Relaxed structures: TlCuMnSe2

One point defect at a time was put into TlCuMnSe2: Cu vacancy; Mn-on-Cu antisite; Se vacancy. The perfect cell has 25 atoms. Its lattice was held, and the atoms relaxed.

TlCuMnSe2 (I-4m2), spin-polarized, not the ground state, relaxed in r2SCAN:
{"group": "I-4m2", "cell": {"a": 4.065, "c": 14.026}, "sites": [["Cu", "2d", 0, 0.5, 0.75], ["Mn", "2c", 0, 0.5, 0.25], ["Se", "4e", 0, 0, 0.3579], ["Tl", "2a", 0, 0, 0]]}

TlCuMnSe2 (I-4m2), spin-polarized, not the ground state, relaxed in PBEsol:
{"group": "I-4m2", "cell": {"a": 3.957, "c": 13.76}, "sites": [["Cu", "2d", 0, 0.5, 0.75], ["Mn", "2c", 0, 0.5, 0.25], ["Se", "4e", 0, 0, 0.3602], ["Tl", "2a", 0, 0, 0]]}

A neutral Cu vacancy in TlCuMnSe2 (I-4m2), 25-atom cell, spin-polarized, not the ground state, relaxed in r2SCAN:
{"group": "I-4", "cell": {"a": 9.09, "c": 14.026}, "sites": [["Cu", "8g", 0.0943, 0.1981, 0.2538], ["Mn", "2c", 0, 0.5, 0.25], ["Mn", "8g", 0.0963, 0.2123, 0.7512], ["Se", "4e", 0, 0, 0.1464], ["Se", "8g", 0.1044, 0.7117, 0.6377], ["Se", "8g", 0.1083, 0.6984, 0.3542], ["Tl", "2b", 0, 0, 0.5], ["Tl", "8g", 0.1033, 0.6963, 0.9995]]}

A neutral Cu vacancy in TlCuMnSe2 (I-4m2), 25-atom cell, spin-polarized, not the ground state, relaxed in PBEsol:
{"group": "I-4", "cell": {"a": 8.847, "c": 13.76}, "sites": [["Cu", "8g", 0.0961, 0.1981, 0.2535], ["Mn", "2c", 0, 0.5, 0.25], ["Mn", "8g", 0.0972, 0.2107, 0.7513], ["Se", "4e", 0, 0, 0.1431], ["Se", "8g", 0.1022, 0.7083, 0.6362], ["Se", "8g", 0.1069, 0.6989, 0.3572], ["Tl", "2b", 0, 0, 0.5], ["Tl", "8g", 0.1021, 0.6969, 0.9992]]}

A neutral Mn-on-Cu antisite in TlCuMnSe2 (I-4m2), 25-atom cell, spin-polarized, not the ground state, relaxed in r2SCAN:
{"group": "I-4", "cell": {"a": 9.09, "c": 14.026}, "sites": [["Cu", "8g", 0.1008, 0.2027, 0.2446], ["Mn", "2c", 0, 0.5, 0.25], ["Mn", "2d", 0, 0.5, 0.75], ["Mn", "8g", 0.1024, 0.1891, 0.7488], ["Se", "4e", 0, 0, 0.1383], ["Se", "8g", 0.0959, 0.6989, 0.3601], ["Se", "8g", 0.1051, 0.7064, 0.6443], ["Tl", "2b", 0, 0, 0.5], ["Tl", "8g", 0.1006, 0.7002, 0]]}

A neutral Mn-on-Cu antisite in TlCuMnSe2 (I-4m2), 25-atom cell, spin-polarized, not the ground state, relaxed in PBEsol:
{"group": "I-4", "cell": {"a": 8.847, "c": 13.76}, "sites": [["Cu", "8g", 0.1008, 0.2012, 0.2459], ["Mn", "2c", 0, 0.5, 0.25], ["Mn", "2d", 0, 0.5, 0.75], ["Mn", "8g", 0.1011, 0.1945, 0.7499], ["Se", "4e", 0, 0, 0.1374], ["Se", "8g", 0.0966, 0.7001, 0.3609], ["Se", "8g", 0.1036, 0.706, 0.6411], ["Tl", "2b", 0, 0, 0.5], ["Tl", "8g", 0.1004, 0.6992, 0.9968]]}

A neutral Se vacancy in TlCuMnSe2 (I-4m2), 25-atom cell, spin-polarized, not the ground state, relaxed in r2SCAN:
24
Lattice="8.1304 -4.0652 0 -4.0652 -8.1304 0 -6.0978 -2.0326 -7.0128" pbc="T T T"
Tl -6.098 -10.163 -6.979
Tl -2.094 -10.188 -6.989
Tl -10.101 -10.138 -6.989
Tl -6.074 -6.108 -6.984
Tl -2.056 -6.087 -6.984
Se 0 -8.13 -5.052
Se 0.029 -12.194 -5.029
Se -4.1 -8.101 -5.008
Se -4.031 -4.095 -5.008
Se -0.029 -4.067 -5.029
Cu -4.09 -10.156 -3.555
Cu 4.09 -6.104 -3.555
Mn 2.033 -4.065 -3.556
Cu -0.007 -10.18 -3.543
Mn 2.036 -8.207 -3.52
Mn -2.036 -8.054 -3.52
Cu -4.065 -6.098 -3.491
Cu 0.007 -6.081 -3.543
Mn -6.102 -8.498 -3.349
Mn -2.029 -3.698 -3.349
Se -2.091 -10.134 -2.052
Se 2.091 -6.127 -2.052
Se 2.005 -10.301 -2.05
Se -2.005 -5.96 -2.05

A neutral Se vacancy in TlCuMnSe2 (I-4m2), 25-atom cell, spin-polarized, not the ground state, relaxed in PBEsol:
24
Lattice="7.9132 -3.9566 0 -3.9566 -7.9132 0 -5.9349 -1.9783 -6.8802" pbc="T T T"
Tl -5.935 -9.891 -6.827
Se 0 -7.913 -4.997
Se 0.033 -11.905 -4.948
Se -3.968 -7.907 -4.899
Se -3.945 -3.962 -4.899
Se -0.033 -3.922 -4.948
Cu 0.007 -9.916 -3.509
Cu -0.007 -5.911 -3.509
Mn 1.978 -3.957 -3.496
Cu -3.93 -9.889 -3.372
Mn 1.96 -7.981 -3.424
Mn -1.96 -7.845 -3.424
Cu -3.957 -5.935 -3.437
Cu 3.93 -5.938 -3.372
Mn -5.934 -8.299 -3.336
Mn -1.979 -3.571 -3.336
Se 1.95 -10.056 -1.992
Se -1.959 -9.869 -1.955
Se 1.959 -5.957 -1.955
Se -1.95 -5.77 -1.992
Tl -3.926 -7.911 -0.021
Tl 3.926 -7.915 -0.021
Tl 3.95 -3.989 -0.045
Tl 0.007 -3.924 -0.045
